Relaxed structures: In2SeS

One point defect at a time was put into In2SeS: In-on-S antisite; In vacancy (next to 1 In and 3 Se). The perfect cell has 32 atoms. Its lattice was held, and the atoms relaxed.

In2SeS (P-3m1), relaxed in r2SCAN+D3(BJ) (VASP):
{"group": "P-3m1", "cell": {"a": 3.947, "c": 16.612}, "sites": [["In", "2d", "1/3", "2/3", 0.6743], ["In", "2d", "1/3", "2/3", 0.8423], ["S", "2d", "1/3", "2/3", 0.0904], ["Se", "2d", "1/3", "2/3", 0.4044]]}

In2SeS (P-3m1), relaxed in rev-vdW-DF2 (VASP):
{"group": "P-3m1", "cell": {"a": 3.973, "c": 16.59}, "sites": [["In", "2d", "1/3", "2/3", 0.6735], ["In", "2d", "1/3", "2/3", 0.8426], ["S", "2d", "1/3", "2/3", 0.0886], ["Se", "2d", "1/3", "2/3", 0.4069]]}

A neutral In-on-S antisite in In2SeS (P-3m1), 32-atom cell, relaxed in r2SCAN+D3(BJ) (VASP):
{"group": "P3m1", "cell": {"a": 7.893, "c": 16.612}, "sites": [["In", "1a", 0, 0, 0.049], ["In", "1a", 0, 0, 0.6672], ["In", "1a", 0, 0, 0.8335], ["In", "1b", "1/3", "2/3", 0.159], ["In", "1b", "1/3", "2/3", 0.3272], ["In", "3d", 0.0002, 0.5001, 0.8443], ["In", "3d", 0.0014, 0.5007, 0.6756], ["In", "3d", 0.3324, 0.1662, 0.1606], ["In", "3d", 0.3397, 0.1698, 0.3294], ["S", "1b", "1/3", "2/3", 0.9116], ["S", "3d", 0.324, 0.162, 0.9105], ["S", "3d", 0.5004, 0.0008, 0.0924], ["Se", "1a", 0, 0, 0.4043], ["Se", "1b", "1/3", "2/3", 0.5962], ["Se", "3d", 0.0044, 0.5022, 0.4093], ["Se", "3d", 0.3386, 0.1693, 0.5953]]}

A neutral In-on-S antisite in In2SeS (P-3m1), 32-atom cell, relaxed in rev-vdW-DF2 (VASP):
{"group": "P3m1", "cell": {"a": 7.946, "c": 16.59}, "sites": [["In", "1b", "1/3", "2/3", 0.0459], ["In", "1b", "1/3", "2/3", 0.6637], ["In", "1b", "1/3", "2/3", 0.831], ["In", "1c", "2/3", "1/3", 0.1584], ["In", "1c", "2/3", "1/3", 0.3279], ["In", "3d", 0.1634, 0.3268, 0.3313], ["In", "3d", 0.1679, 0.3358, 0.1608], ["In", "3d", 0.3343, 0.1672, 0.845], ["In", "3d", 0.335, 0.1675, 0.6748], ["S", "1c", "2/3", "1/3", 0.914], ["S", "3d", 0.1726, 0.3451, 0.9114], ["S", "3d", 0.3318, 0.1659, 0.0912], ["Se", "1b", "1/3", "2/3", 0.408], ["Se", "1c", "2/3", "1/3", 0.5933], ["Se", "3d", 0.1631, 0.3263, 0.5921], ["Se", "3d", 0.339, 0.1695, 0.4127]]}

A neutral In vacancy (next to 1 In and 3 Se) in In2SeS (P-3m1), 32-atom cell, spin-polarized, relaxed in r2SCAN+D3(BJ) (VASP):
31
Lattice="7.8934 0 0 -3.9467 6.8359 0 0 0 16.612" pbc="T T T"
In -0.097 2.235 1.354
S 5.699 1.024 1.543
S 3.933 4.562 1.532
S 2.023 1.054 1.551
S -0.061 4.662 1.551
In 3.869 2.364 2.827
In -2.078 5.649 2.85
In 1.997 5.606 2.827
In 4.015 2.266 5.639
In -1.883 5.761 5.645
In 1.985 5.781 5.639
Se 6.419 1.44 6.032
Se 1.959 1.243 6.771
Se 0.072 4.512 6.771
Se 3.994 4.597 6.841
Se -0.047 2.264 9.907
Se 3.914 2.26 9.937
Se -1.999 5.695 9.933
Se 1.93 5.697 9.937
In 1.92 1.14 11.22
In 5.894 1.137 11.238
In -0.037 4.53 11.22
In 3.914 4.551 11.212
In 1.963 1.107 14.024
In 5.832 1.102 14.036
In 3.903 4.545 13.996
In -0.044 4.584 14.024
S -0.051 2.262 15.185
S 3.896 2.281 15.16
S -2.026 5.679 15.153
S 1.939 5.671 15.16
